Relaxed structures: TaCo3

The crystal structure of TaCo3 was changed from R-3m to I4/mmm or P63/mmc. The composition was held, and the atoms and the lattice relaxed within each structure's symmetry.

TaCo3 (R-3m), relaxed in r2SCAN (VASP):
{"group": "R-3m", "cell": {"a": 5.109, "c": 18.589}, "sites": [["Co", "9e", 0, 0.5, 0], ["Co", "18h", 0.019, 0.5095, 0.2233], ["Ta", "3a", 0, 0, 0], ["Ta", "6c", 0, 0, 0.2186]]}

TaCo3 (R-3m), relaxed in BEEF-vdW (VASP):
{"group": "R-3m", "cell": {"a": 5.168, "c": 18.791}, "sites": [["Co", "9e", 0, 0.5, 0], ["Co", "18h", 0.018, 0.509, 0.2232], ["Ta", "3a", 0, 0, 0], ["Ta", "6c", 0, 0, 0.2186]]}

TaCo3 (I4/mmm), relaxed in r2SCAN (VASP):
{"group": "I4/mmm", "cell": {"a": 3.614, "c": 14.382}, "sites": [["Co", "4c", 0, 0.5, 0], ["Co", "4d", 0, 0.5, 0.25], ["Co", "4e", 0, 0, 0.3763], ["Ta", "4e", 0, 0, 0.1257]]}

TaCo3 (P63/mmc), relaxed in BEEF-vdW (VASP):
{"group": "P6_3/mmc", "cell": {"a": 5.177, "c": 4.16}, "sites": [["Co", "6h", 0.1583, 0.3167, 0.75], ["Ta", "2c", "1/3", "2/3", 0.25]]}
